Computed properties of La2ScTaO7 (Cmmm)

This crystal was built from La2LuTaO7 (Cmmm; itself made from La3TaO7 by substitution) by replacing Lu by Sc.

Method
VASP relaxed the cell in PBE, with PBE PAW potentials (O, Sc_sv, La, Ta_pv), a 520 eV cutoff, Gaussian smearing of 0.02 eV. That geometry also served for the hybrid HSE06 (VASP). A copy was also relaxed with the machine-learned potential MACE-MPA-0.

Computing times, on virtual CPUs of a shared server
Method | k-points | One run
PBE (VASP) | 4×4×6 | 3.9 min on 1 CPU
r2SCAN (VASP) | 4×4×6 | 4.9 min on 2 CPUs
HSE06 (VASP) | 2×2×3 | 7.6 min on 2 CPUs
MACE-MPA-0 | n/a | under 1 s on 1 CPU
One run is the wall time to compute the 11-atom cell from scratch, at fixed geometry with those k-points, plus any analysis of its bands, orbitals and charges, which differs between methods.

A machine-learned potential finds that this structure, once disturbed, distorts and gains at least 118 meV per atom.

Properties
Method | Band gap (eV) | Formation energy (eV/atom) | Volume per atom (Å³) | Harmonic-mean electron mass (m_e)
PBE | 2.70 | −3.184 | 14.55 | 1.867
HSE06 | 4.28 | n/a | n/a | n/a
MACE-MPA-0 | n/a | −3.352 | 14.50 | n/a

In PBE the gap is indirect; the valence edge is mainly O p; the conduction edge is mainly Sc d.

Stability
At 0 K, MACE-MPA-0 finds it unstable against strain.

Structure
{"space_group": "Cmmm (No. 65)", "abc_angstrom": [7.505, 10.977, 3.885], "angles": [90, 90, 90], "sites": [["O", "2c", 0, 0.5, 0.5], ["O", "8p", 0.3015, 0.1227, 0], ["O", "4j", 0, 0.1173, 0.5], ["La", "4f", 0.25, 0.25, 0.5], ["Sc", "2a", 0, 0, 0], ["Ta", "2b", 0, 0.5, 0]]}

La has 6 O at 2.38 to 2.42 Å; Sc has 8 O at 2.33 to 2.63 Å; Ta has 6 O at 1.94 to 2.01 Å.